Relaxed structures: Cu2Te

Sheets with different numbers of (010) layers were taken from layered Cu2Te, stacked as in the bulk. Each sheet stands free in vacuum, and its atoms and in-plane lattice relaxed.

Cu2Te (Cmcm), relaxed in r2SCAN+rVV10:
{"group": "Cmcm", "cell": {"a": 4.095, "b": 14.322, "c": 3.972}, "sites": [["Cu", "4c", 0, 0.0493, 0.75], ["Cu", "4c", 0, 0.4453, 0.75], ["Te", "4c", 0, 0.1604, 0.25]]}

A sheet of Cu2Te (Cmcm), 1 layer, relaxed in r2SCAN+D3(BJ):
6
Lattice="3.8865 0 0 0 3.1776 0 0 0 17.7887" pbc="T T F"
Te 0 2.383 5.966
Cu 1.943 2.383 7.88
Cu 0 0.794 8.01
Cu 0 2.383 9.778
Cu 1.943 0.794 9.909
Te 0 0.794 11.822

A sheet of Cu2Te (Cmcm), 1 layer, relaxed in rVV10:
6
Lattice="3.9654 0 0 0 3.2366 0 0 0 17.7887" pbc="T T F"
Te 0 2.427 5.879
Cu 1.983 2.427 7.859
Cu 0 0.809 7.983
Cu 0 2.427 9.805
Cu 1.983 0.809 9.93
Te 0 0.809 11.91

A sheet of Cu2Te (Cmcm), 1 layer, relaxed in r2SCAN+rVV10:
6
Lattice="3.8908 0 0 0 3.1896 0 0 0 17.7887" pbc="T T F"
Te 0 2.392 5.975
Cu 1.945 2.392 7.883
Cu 0 0.797 8.013
Cu 0 2.392 9.776
Cu 1.945 0.797 9.906
Te 0 0.797 11.813

A sheet of Cu2Te (Cmcm), 2 layers, relaxed in r2SCAN+D3(BJ):
12
Lattice="3.7664 0 0 0 3.5383 0 0 0 25.0885" pbc="T T F"
Te 0 2.654 5.77
Cu 1.883 2.654 7.569
Cu 0 0.885 7.655
Cu 0 2.654 9.34
Cu 1.883 0.885 9.428
Te 0 0.885 11.22
Te 1.883 2.654 13.869
Cu 1.883 0.885 15.749
Cu 0 2.654 15.661
Cu 1.883 2.654 17.433
Cu 0 0.885 17.519
Te 1.883 0.885 19.318

A sheet of Cu2Te (Cmcm), 2 layers, relaxed in rVV10:
12
Lattice="3.834 0 0 0 3.6785 0 0 0 25.0885" pbc="T T F"
Te 0 2.759 5.7
Cu 1.917 2.759 7.528
Cu 0 0.92 7.602
Cu 0 2.759 9.322
Cu 1.917 0.92 9.397
Te 0 0.92 11.232
Te 1.917 2.759 13.857
Cu 0 2.759 15.692
Cu 1.917 0.92 15.767
Cu 1.917 2.759 17.487
Cu 0 0.92 17.56
Te 1.917 0.92 19.389

A sheet of Cu2Te (Cmcm), 2 layers, relaxed in r2SCAN+rVV10:
12
Lattice="3.8024 0 0 0 3.5922 0 0 0 25.0885" pbc="T T F"
Te 0 2.694 5.827
Cu 1.901 2.694 7.586
Cu 0 0.898 7.675
Cu 0 2.694 9.33
Cu 1.901 0.898 9.417
Te 0 0.898 11.179
Te 1.901 2.694 13.909
Cu 0 2.694 15.672
Cu 1.901 0.898 15.758
Cu 1.901 2.694 17.414
Cu 0 0.898 17.502
Te 1.901 0.898 19.261
